Cubic V2FeSi from first principles

V2FeSi was built from Mo2MnSi (Fm-3m; itself made from MnFe2Si by substitution) by replacing Mo by V, then replacing Mn by Fe.

The geometry is from PBEsol (Quantum ESPRESSO, 45 Ry cutoff) under symmetry constraints. Single-point runs followed with all-electron LDA (VWN) (FLEUR). Values from the machine-learned potential PET-OMat-S and PBE (VASP) follow a separate relaxation.

Computing times, on virtual CPUs of a shared server
Method | k-points | One run
PBEsol (Quantum ESPRESSO) | 11×11×11 | 92 s on 6 CPUs
PBE (VASP) | 11×11×11 | not given
LDA (VWN) (FLEUR) | 11×11×11 | not given
PET-OMat-S | n/a | under 1 s on 1 CPU
One run is the wall time to compute the 4-atom cell from scratch, at fixed geometry with those k-points, plus any analysis of its bands, orbitals and charges, which differs between methods.

A machine-learned potential finds that this structure, once disturbed, distorts and gains at least 107 meV per atom. The density of states is a broadened average over interpolated bands, and can be 20% or more from the value at the Fermi level itself. The Fermi velocity is from interpolated bands, which at times puts it 10 to 20% too low. Bulk V2FeSi was computed with parallel spins. At its relaxed geometry under PBEsol, one antiparallel start ends about 35 meV per magnetic atom lower, so the moment, gap and stability given are not the ground state's.

The crystal is cubic (Fm-3m). Its primitive cell in POSCAR format:
V2FeSi
1.0
0 2.8979 2.8979
2.8979 0 2.8979
2.8979 2.8979 0
Si Fe V
1 1 2
Direct
0.5 0.5 0.5
0 0 0
0.25 0.25 0.25
0.75 0.75 0.75

At 0 K, PET-OMat-S finds it unstable against strain.

Property | PBEsol | PET-OMat-S | PBE | LDA (VWN)
Formation energy (eV/atom) | −0.283 | −0.209 | n/a | n/a
Spin moment per atom (μB) | 0.39 | n/a | 0.35 | 0.43
Volume per atom (Å³) | 12.17 | 12.47 | 12.62 | n/a
Density of states at E_F (states/eV per atom) | 1.18 | n/a | 1.13 | 1.28
Mean Fermi velocity (10⁵ m/s) | 2.5 | n/a | 2.6 | 2.4

It has no band gap in PBEsol, and the states at the Fermi level are mainly V d.